Monoclinic LaInGe from first principles

This crystal was modelled from SrInGe (C2/m) by replacing Sr by La.

How was it computed?
The geometry is from r2SCAN (our DFT code, 500 eV cutoff) under symmetry constraints. Values from PBEsol (our DFT code) follow a separate relaxation.

Computing times, on virtual CPUs of a shared AMD EPYC server
Method | k-points | One run
r2SCAN (our DFT code) | 9×9×6 | 82 s on 1 CPU
PBEsol (our DFT code) | 9×9×6 | 72 s on 1 CPU
r2SCAN+D3(BJ) (VASP) | 9×9×6 | not given
mBEEF (VASP) | 9×9×6 | not given
HSE03 (our DFT code) | 7×7×5 | 70 s on 4 CPUs
HSE06 (our DFT code) | 7×7×5 | 79 s on 4 CPUs
One run is the wall time to compute the 6-atom cell from scratch, at fixed geometry with those k-points, plus any analysis of its bands, orbitals and charges, which differs between methods.

The plasma energy is the unscreened one, from the bands' slopes on the Fermi surface, which was sampled on a fine grid of its own, and not on the k-mesh. It is not the plasmon's energy, which is shifted by transitions between bands. Among metals that have been measured, Drude fits to optical data mostly come within 10% of such values for simple and noble metals. They are up to about 40% lower for transition metals and their compounds, and lower still for strongly correlated ones. The mean over directions is a root mean square. The resistivity is only the part that phonons cause in a perfect, ordered crystal, by the Boltzmann equation with harmonic phonons and no thermal expansion. In tests, half of 74 compounds measured 1.1 to 2 times r2SCAN's value, or 1.2 to 2.1 times PBEsol's, in part from their defects. A quarter measured more, carbides often several times as much, and a few about a third less than was computed. The mean over directions is the inverse of the mean conductivity, and is near a polycrystal's value.

Where are the atoms?
data_LaInGe
_symmetry_space_group_name_H-M 'C2/m'
_symmetry_Int_Tables_number 12
_cell_length_a 11.767
_cell_length_b 4.391
_cell_length_c 7.469
_cell_angle_alpha 90
_cell_angle_beta 126.6
_cell_angle_gamma 90
loop_
_atom_site_label
_atom_site_fract_x
_atom_site_fract_y
_atom_site_fract_z
Ge1 0.3529 0 0.3148
La1 0.0675 0 0.3242
In1 0.6701 0 0.0947

What is known of its stability?
At 0 K, r2SCAN finds no imaginary vibration in a supercell of 108 atoms.

What does the calculation predict?
Property | r2SCAN | PBEsol
Formation energy (eV/atom) | −0.679 | −0.634
Volume per atom (Å³) | 25.82 | 24.81
Resistivity from phonons at 300 K (mean over directions), in μΩ cm | 69.8 | 67.6
Drude plasma energy (mean over directions), in eV | 2.48 | 2.58

It has no band gap in r2SCAN. It has none in HSE03 or HSE06 either. The machine-learned potential SevenNet-0 has no result, as it relaxes the crystal to another structure.